Relaxed structures: TaNbCo4

One point defect at a time was put into TaNbCo4: Nb-on-Co antisite; Nb vacancy; Co-on-Ta antisite. The perfect cell has 24 atoms. Its lattice was held, and the atoms relaxed.

A neutral Nb-on-Co antisite in TaNbCo4 (F-43m), 24-atom cell, spin-polarized, relaxed in PBEsol (VASP):
{"group": "R3m", "cell": {"a": 9.384, "c": 11.493}, "sites": [["Co", "9b", 0.0002, 0.5001, 0.375], ["Co", "9b", 0.0851, 0.1703, 0.5431], ["Co", "9b", 0.1709, 0.0854, 0.2064], ["Co", "18c", 0.0002, 0.249, 0.8749], ["Nb", "3a", 0, 0, 0.3747], ["Nb", "3a", 0, 0, 0.9963], ["Nb", "9b", 0.1731, 0.3461, 0.3342], ["Ta", "3a", 0, 0, 0.7513], ["Ta", "9b", 0.0141, 0.507, 0.7508]]}
